Relaxed structures: MgB4

In MgB4, one Mg atom in 8 was replaced by Pd or Ta. All runs used one cell of 40 atoms, in which the atoms and the lattice relaxed.

MgB4 (Pnma), relaxed in HSEsol:
{"group": "Pnma", "cell": {"a": 5.423, "b": 4.361, "c": 7.401}, "sites": [["B", "4c", 0.0543, 0.75, 0.6466], ["B", "4c", 0.2225, 0.75, 0.8461], ["B", "8d", 0.1327, 0.5578, 0.4369], ["Mg", "4c", 0.0486, 0.75, 0.1381]]}

Pd substituting for Mg in MgB4 (Pnma), 1 in 8, relaxed in r2SCAN:
40
Lattice="-5.4404 4.3812 -0.0046 5.4404 4.3812 0.0046 -0.0063 -4.3812 -7.472" pbc="T T T"
B 2.003 -1.941 -6.979
B -3.438 -0.25 -6.984
B 2.015 -0.258 -6.972
B 2.015 2.449 -6.972
Mg -0.281 -1.102 -6.437
B -2.405 1.095 -6.412
B 3.019 1.095 -6.356
Mg -0.281 3.292 -6.437
B -4.238 1.095 -6.319
B 1.218 1.095 -6.292
B -1.478 1.095 -4.976
B 3.921 1.095 -4.875
B 0.335 1.095 -4.815
B 0.287 5.476 -4.823
Mg -2.988 3.263 -4.748
Mg 2.452 3.309 -4.744
B -0.712 -0.238 -4.195
B -0.712 2.429 -4.195
B 4.722 2.448 -4.194
B -0.718 4.123 -4.198
B 0.752 0.239 -3.267
B 0.752 1.952 -3.267
B 0.669 4.653 -3.207
B 0.669 6.3 -3.207
Pd -2.521 1.095 -3.117
Mg 3.014 1.095 -2.68
B -0.313 -1.094 -2.624
B -0.313 3.284 -2.624
B -3.938 3.29 -2.532
B 1.502 3.282 -2.527
Mg 0.165 1.095 -1.077
B -3.031 3.294 -1.073
B -1.216 3.286 -1.142
B 2.41 3.278 -1.068
B 4.224 3.286 -1.138
Mg 0.349 5.476 -1.01
B -2.022 1.932 -0.495
B -1.996 4.639 -0.484
B 3.418 4.64 -0.491
B -1.996 6.314 -0.484

Pd substituting for Mg in MgB4 (Pnma), 1 in 8, relaxed in PBEsol:
40
Lattice="-5.3952 4.381 -0.0075 5.3952 4.381 0.0075 -0.0102 -4.381 -7.4741" pbc="T T T"
B 1.98 -1.941 -6.979
B 1.991 -0.257 -6.974
B -3.415 -0.249 -6.987
B 1.991 2.448 -6.974
Mg -0.311 -1.098 -6.441
B -2.387 1.095 -6.415
B 3 1.095 -6.375
Mg -0.311 3.288 -6.441
B -4.207 1.095 -6.314
B 1.203 1.095 -6.286
B -1.477 1.095 -4.971
B 3.89 1.095 -4.89
B 0.33 1.095 -4.806
Mg -2.988 3.263 -4.751
B 0.292 5.476 -4.818
Mg 2.407 3.309 -4.743
B -0.715 -0.235 -4.188
B -0.715 2.425 -4.188
B 4.682 2.449 -4.195
B -0.713 4.123 -4.202
B 0.747 0.239 -3.267
B 0.747 1.952 -3.267
B 0.672 4.651 -3.213
B 0.672 6.301 -3.213
Pd -2.491 1.095 -3.083
Mg 3.023 1.095 -2.682
B -0.314 -1.097 -2.634
B -0.314 3.287 -2.634
B -3.904 3.29 -2.528
B 1.491 3.281 -2.521
B -1.206 3.289 -1.155
Mg 0.187 1.095 -1.07
B -3.013 3.3 -1.067
B 2.382 3.271 -1.06
B 4.189 3.283 -1.147
Mg 0.374 5.476 -1.013
B -2.012 1.932 -0.515
B -1.975 4.638 -0.48
B 3.383 4.639 -0.507
B -1.975 6.315 -0.48

Pd substituting for Mg in MgB4 (Pnma), 1 in 8, relaxed in HSE06:
40
Lattice="-5.4019 4.3708 -0.0064 5.4019 4.3708 0.0064 -0.0086 -4.3708 -7.4973" pbc="T T T"
B 1.988 -1.936 -7.002
B 2 -0.256 -6.995
B -3.414 -0.25 -7.009
B 2 2.442 -6.995
Mg -0.304 -1.095 -6.465
Mg -0.304 3.281 -6.465
B -2.378 1.093 -6.447
B 3.003 1.093 -6.379
B -4.2 1.093 -6.33
B 1.216 1.093 -6.302
B -1.453 1.093 -5.018
B 3.892 1.093 -4.89
B 0.341 1.093 -4.82
Mg -2.993 3.302 -4.775
Mg 2.409 3.254 -4.768
B 0.292 5.464 -4.831
B -0.719 -0.231 -4.195
B -0.719 2.417 -4.195
B 4.683 2.442 -4.204
B -0.719 4.115 -4.211
B 0.752 0.237 -3.271
B 0.752 1.948 -3.271
Pd -2.527 1.093 -3.205
B 0.65 4.644 -3.214
B 0.65 6.283 -3.214
Mg 3.022 1.093 -2.68
B -0.318 -1.09 -2.636
B -0.318 3.276 -2.636
B -3.91 3.277 -2.533
B 1.492 3.279 -2.527
B -1.21 3.277 -1.154
Mg 0.187 1.093 -1.067
B -3.012 3.28 -1.071
B 2.39 3.276 -1.064
B 4.192 3.279 -1.147
Mg 0.375 5.464 -1.005
B -1.999 1.925 -0.492
B -1.981 4.627 -0.488
B 3.403 4.631 -0.486
B -1.981 6.3 -0.488

Ta substituting for Mg in MgB4 (Pnma), 1 in 8, spin-polarized, relaxed in r2SCAN:
40
Lattice="-5.3943 4.3624 -0.0055 5.3943 4.3624 0.0055 -0.0072 -4.3624 -7.5064" pbc="T T T"
B 1.978 -1.924 -7.012
B -3.416 -0.257 -7.017
B 1.965 -0.264 -7.005
B 1.965 2.445 -7.005
Mg -0.296 -1.087 -6.476
Mg -0.296 3.268 -6.476
B -2.388 1.091 -6.437
B 2.976 1.091 -6.399
B -4.197 1.091 -6.346
B 1.18 1.091 -6.332
B -1.52 1.091 -4.926
B 3.877 1.091 -4.917
B 0.282 5.453 -4.858
B 0.312 1.091 -4.838
Mg 2.413 3.242 -4.787
Mg -2.981 3.301 -4.793
B -0.724 4.103 -4.252
B -0.726 -0.248 -4.214
B -0.726 2.429 -4.214
B 4.67 2.441 -4.246
B 0.77 0.246 -3.28
B 0.77 1.935 -3.28
B 0.64 4.647 -3.238
B 0.64 6.259 -3.238
Ta -2.446 1.091 -2.758
B -0.318 -1.047 -2.669
Mg 3.046 1.091 -2.726
B -0.318 3.228 -2.669
B -3.854 3.23 -2.604
B 1.54 3.313 -2.598
B -1.198 3.241 -1.17
B 4.196 3.303 -1.165
B -3.021 3.247 -1.087
B 2.373 3.297 -1.082
Mg 0.318 1.091 -1.039
Mg 0.309 5.453 -1.025
B -1.987 1.923 -0.457
B -1.983 4.612 -0.517
B 3.407 4.621 -0.452
B -1.983 6.294 -0.517

Ta substituting for Mg in MgB4 (Pnma), 1 in 8, spin-polarized, relaxed in PBEsol:
40
Lattice="-5.3672 4.3633 -0.0053 5.3672 4.3633 0.0053 -0.0069 -4.3633 -7.4884" pbc="T T T"
B 1.97 -1.924 -7
B -3.398 -0.258 -7.005
B 1.953 -0.261 -6.992
B 1.953 2.442 -6.992
Mg -0.307 -1.095 -6.456
Mg -0.307 3.277 -6.456
B -2.377 1.091 -6.419
B 2.97 1.091 -6.396
B -4.177 1.091 -6.332
B 1.175 1.091 -6.312
B -1.511 1.091 -4.903
B 3.86 1.091 -4.915
B 0.318 1.091 -4.818
Mg 2.392 3.24 -4.781
Mg -2.975 3.305 -4.786
B 0.288 5.454 -4.845
B -0.723 -0.241 -4.191
B -0.723 2.423 -4.191
B 4.65 2.443 -4.233
B -0.718 4.102 -4.238
B 0.78 0.242 -3.281
B 0.78 1.939 -3.281
B 0.634 4.646 -3.228
B 0.634 6.262 -3.228
B -0.314 -1.043 -2.666
Ta -2.485 1.091 -2.717
Mg 3.048 1.091 -2.724
B -0.314 3.225 -2.666
B -3.831 3.222 -2.598
B 1.536 3.323 -2.593
B -1.185 3.243 -1.172
B 4.183 3.302 -1.167
B -3.001 3.236 -1.085
B 2.366 3.309 -1.079
Mg 0.322 1.091 -1.048
Mg 0.293 5.454 -1.007
B -1.973 1.922 -0.469
B -1.975 4.613 -0.515
B 3.394 4.623 -0.463
B -1.975 6.296 -0.515

Ta substituting for Mg in MgB4 (Pnma), 1 in 8, spin-polarized, relaxed in HSEsol:
40
Lattice="-5.3165 4.342 -0.0057 5.3165 4.342 0.0057 -0.0073 -4.342 -7.5218" pbc="T T T"
B 1.95 -1.917 -7.024
B -3.366 -0.254 -7.03
B 1.937 -0.262 -7.013
B 1.937 2.433 -7.013
Mg -0.327 -1.074 -6.496
B -2.336 1.085 -6.462
Mg -0.327 3.245 -6.496
B 2.949 1.085 -6.422
B -4.128 1.085 -6.344
B 1.17 1.085 -6.332
B -1.49 1.085 -4.95
B 3.826 1.085 -4.939
B 0.298 5.427 -4.853
B 0.32 1.085 -4.837
Mg 2.342 3.242 -4.789
Mg -2.974 3.271 -4.794
B 4.604 2.429 -4.262
B -0.713 4.084 -4.267
B -0.718 -0.243 -4.228
B -0.718 2.414 -4.228
B 0.757 0.245 -3.284
B 0.757 1.926 -3.284
B 0.627 4.624 -3.243
B 0.627 6.231 -3.243
Ta -2.358 1.085 -2.752
B -0.334 -1.042 -2.688
Mg 3.046 1.085 -2.736
B -0.334 3.213 -2.688
B -3.81 3.217 -2.596
B 1.506 3.296 -2.59
B -1.191 3.222 -1.19
B 4.126 3.29 -1.185
B -2.998 3.233 -1.074
B 2.318 3.28 -1.069
Mg 0.35 1.085 -1.035
Mg 0.355 5.427 -1.031
B -1.962 1.915 -0.46
B -1.952 4.588 -0.522
B 3.355 4.598 -0.455
B -1.952 6.267 -0.522

Ta substituting for Mg in MgB4 (Pnma), 1 in 8, spin-polarized, relaxed in HSE06:
40
Lattice="-5.348 4.3544 -0.0046 5.348 4.3544 0.0046 -0.0059 -4.3544 -7.5338" pbc="T T T"
B 1.965 -1.922 -7.035
B -3.383 -0.255 -7.039
B 1.952 -0.263 -7.025
B 1.952 2.44 -7.025
Mg -0.32 -1.078 -6.508
B -2.351 1.089 -6.469
Mg -0.32 3.255 -6.508
B -4.149 1.089 -6.353
B 2.966 1.089 -6.431
B 1.181 1.089 -6.344
B -1.491 1.089 -4.961
B 3.851 1.089 -4.947
B 0.298 5.443 -4.862
B 0.322 1.089 -4.849
Mg 2.365 3.246 -4.795
Mg -2.983 3.285 -4.8
B 4.633 2.436 -4.27
B -0.715 4.095 -4.275
B -0.717 -0.245 -4.238
B -0.717 2.422 -4.238
B 0.76 0.246 -3.289
B 0.76 1.931 -3.289
B 0.626 4.638 -3.245
B 0.626 6.248 -3.245
Ta -2.374 1.089 -2.766
B -0.334 -1.045 -2.69
Mg 3.057 1.089 -2.741
B -0.334 3.222 -2.69
B -3.835 3.226 -2.6
B 1.513 3.305 -2.596
B -1.2 3.233 -1.19
B 4.148 3.299 -1.185
B -3.014 3.244 -1.078
B 2.334 3.287 -1.073
Mg 0.343 1.089 -1.035
Mg 0.349 5.443 -1.03
B -1.975 1.92 -0.461
B -1.965 4.601 -0.521
B 3.373 4.611 -0.456
B -1.965 6.285 -0.521
